Orthorhombic BaSrIn2P2 from first principles

BaSrIn2P2 was derived from SrInP (P4/nmm) by replacing 50% of the Sr by Ba in an ordered pattern.

How was it computed?
We optimised the atoms and lattice with plane-wave PBEsol in our DFT code, keeping the symmetry. For comparison we relaxed it with the hybrid HSE06 (our DFT code) and the machine-learned potential PET-MAD-S 1.6.

Computing times, on virtual CPUs of a shared AMD EPYC server
Method | k-points | One run
PBEsol (our DFT code) | 5×5×5 | 61 s on 1 CPU
SCAN+rVV10 (VASP) | 5×5×5 | not given
r2SCAN (our DFT code) | 5×5×5 | 64 s on 1 CPU
HSE06 (our DFT code) | 5×5×5 | 70 s on 8 CPUs
PET-MAD-S 1.6 | n/a | under 1 s on 1 CPU
One run is the wall time to compute the 12-atom cell from scratch, at fixed geometry with those k-points, plus any analysis of its bands, orbitals and charges, which differs between methods.

The formation energy's elemental references include orthorhombic P. HSE06 tends to make a metal's bands too wide and its moments too large, so a GGA is often nearer to measurement. The density of states is a broadened average over interpolated bands, and can be 20% or more from the value at the Fermi level itself.

What does the calculation predict?
Formation energy (eV/atom): PBEsol gives −0.689, HSE06 gives −0.765, PET-MAD-S 1.6 gives −0.839
Volume per atom (Å³): PBEsol gives 29.67, HSE06 gives 31.28, PET-MAD-S 1.6 gives 31.31
Bulk modulus (GPa): PBEsol gives 37, PET-MAD-S 1.6 gives 35
Density of states within 0.4 eV of E_F (states/eV per atom): PBEsol gives 0.32, HSE06 gives 0.19

It has no band gap in PBEsol, and the states at the Fermi level are mainly P p and In p. It has none in HSE06 either.

What is known of its stability?
At 0 K, PBEsol finds no imaginary vibration at the zone centre. Its PBEsol energy of mixing from SrInP and BaInP in the P4/nmm structure is +10 meV/atom.

Where are the atoms?
The crystal is orthorhombic (Imma). Its primitive cell in POSCAR format:
BaSrIn2P2
1.0
-4.3813 4.3813 0
-4.4038 -4.4038 0
4.3925 0.0113 9.227
P Sr Ba In
4 2 2 4
Direct
0.1599 0.1599 0.8198
0.6662 0.6662 0.8324
0.3338 0.8338 0.1676
0.8401 0.3401 0.1802
0.8324 0.8324 0.1647
0.1676 0.6676 0.8353
0.3319 0.3319 0.1638
0.6681 0.1681 0.8362
0.0268 0.0268 0.5536
0.5319 0.5319 0.5638
0.4681 0.9681 0.4362
0.9732 0.4732 0.4464